Relaxed structures: KNaO

Hydrostatic pressure was applied to KNaO. The atoms and the lattice relaxed at each pressure.

KNaO (F-43m), at 5 GPa, relaxed in PBE (Quantum ESPRESSO):
{"group": "F-43m", "cell": {"a": 5.875}, "sites": [["K", "4c", 0.25, 0.25, 0.25], ["Na", "4d", 0.25, 0.25, 0.75], ["O", "4a", 0, 0, 0]]}

KNaO (F-43m), at 10 GPa, relaxed in PBE (Quantum ESPRESSO):
{"group": "F-43m", "cell": {"a": 5.723}, "sites": [["K", "4c", 0.25, 0.25, 0.25], ["Na", "4d", 0.25, 0.25, 0.75], ["O", "4a", 0, 0, 0]]}

KNaO (F-43m), at 15 GPa, relaxed in PBE (Quantum ESPRESSO):
{"group": "F-43m", "cell": {"a": 5.609}, "sites": [["K", "4c", 0.25, 0.25, 0.25], ["Na", "4d", 0.25, 0.25, 0.75], ["O", "4a", 0, 0, 0]]}

KNaO (F-43m), at 20 GPa, relaxed in PBE (Quantum ESPRESSO):
{"group": "F-43m", "cell": {"a": 5.516}, "sites": [["K", "4c", 0.25, 0.25, 0.25], ["Na", "4d", 0.25, 0.25, 0.75], ["O", "4a", 0, 0, 0]]}
